Relaxed structures: SnO2

The crystal structure of SnO2 was changed from Fd-3m to fluorite or rutile. The composition was held, and the atoms and the lattice relaxed within each structure's symmetry.

SnO2 (Fd-3m), relaxed in LAK (VASP):
{"group": "Fd-3m", "origin": 2, "cell": {"a": 8.968}, "sites": [["O", "32e", 0.017, 0.017, 0.733], ["Sn", "16d", 0, 0, 0.5]]}
